Relaxed structures: La3YAl4O12

Hydrostatic pressure was applied to La3YAl4O12. The atoms and the lattice relaxed at each pressure.

La3YAl4O12 (Im-3m), at 3 GPa, relaxed in PBEsol (VASP):
{"group": "Im-3m", "cell": {"a": 7.461}, "sites": [["Al", "8c", 0.25, 0.25, 0.25], ["La", "6b", 0, 0, 0.5], ["O", "24h", 0, 0.2476, 0.2476], ["Y", "2a", 0, 0, 0]]}

La3YAl4O12 (Im-3m), at 6 GPa, relaxed in PBEsol (VASP):
{"group": "Im-3m", "cell": {"a": 7.429}, "sites": [["Al", "8c", 0.25, 0.25, 0.25], ["La", "6b", 0, 0, 0.5], ["O", "24h", 0, 0.2476, 0.2476], ["Y", "2a", 0, 0, 0]]}

La3YAl4O12 (Im-3m), at 12 GPa, relaxed in PBEsol (VASP):
{"group": "Im-3m", "cell": {"a": 7.369}, "sites": [["Al", "8c", 0.25, 0.25, 0.25], ["La", "6b", 0, 0, 0.5], ["O", "24h", 0, 0.2475, 0.2475], ["Y", "2a", 0, 0, 0]]}
